Crystal record: TeMoN3F3 (Cm)

TeMoN3F3 was derived from WMoN3F3 (Cm; itself made from WO3 by substitution) by replacing W by Te.

GPAW relaxed the cell in PBEsol, with GPAW's PBE PAW data sets, plane waves to 850 eV, Gaussian smearing of 0.1 eV. That geometry also served for MS2 (VASP). A copy was also relaxed with the machine-learned potential PET-OMat-S.

Computing times, on virtual CPUs of a shared server
Method | k-points | One run
PBEsol (GPAW) | 7×7×10 | 4.3 min on 8 CPUs
MS2 (VASP) | 7×7×10 | not given
PET-OMat-S | n/a | under 1 s on 1 CPU
One run is the wall time to compute the 8-atom cell from scratch, at fixed geometry with those k-points, plus any analysis of its bands, orbitals and charges, which differs between methods.

An atom moved by 0.9 Å as the cell relaxed, so its bonds may not be those that it was built with. The cell's proportions changed by 46% as it relaxed. A machine-learned potential finds that this structure, once disturbed, distorts and gains at least 7 meV per atom. Relaxed with PBEsol (VASP) in place of PBEsol (GPAW), this cell has proportions that differ by 2%, so its geometry is uncertain. Spin-orbit coupling is left out of the properties listed below, though the crystal holds Te.

Band gap (eV): PBEsol gives 0.91, MS2 gives 1.17
Formation energy (eV/atom): PBEsol gives −0.804
Volume per atom (Å³): PBEsol gives 20.82, PET-OMat-S gives 25.14

In PBEsol the valence edge is mainly N p. In VASP, PBEsol gives a volume per atom of 22.09 Å³. Local-orbital PBE in the program CP2K disagrees on the band gap, giving 0.43 eV.

At 0 K, PET-OMat-S finds almost no stiffness against one strain.

The crystal is monoclinic (Cm). Its primitive cell in extended XYZ format, in Å:
8
Lattice="4.0747 -4.9024 -0.7659 4.0747 4.9024 -0.7659 -0.7552 0 4.31" pbc="T T T"
N 2.882 0 1.445
N -0.173 0 1.95
N 2.12 0 0.486
F 3.627 -3.093 3.479
F 5.578 0 2.444
F 3.627 3.093 3.479
Mo -0.024 0 0.295
Te 3.036 0 3.377

Mo has 3 F at 1.87 to 1.90 and 2 N at 1.66 to 2.15 Å.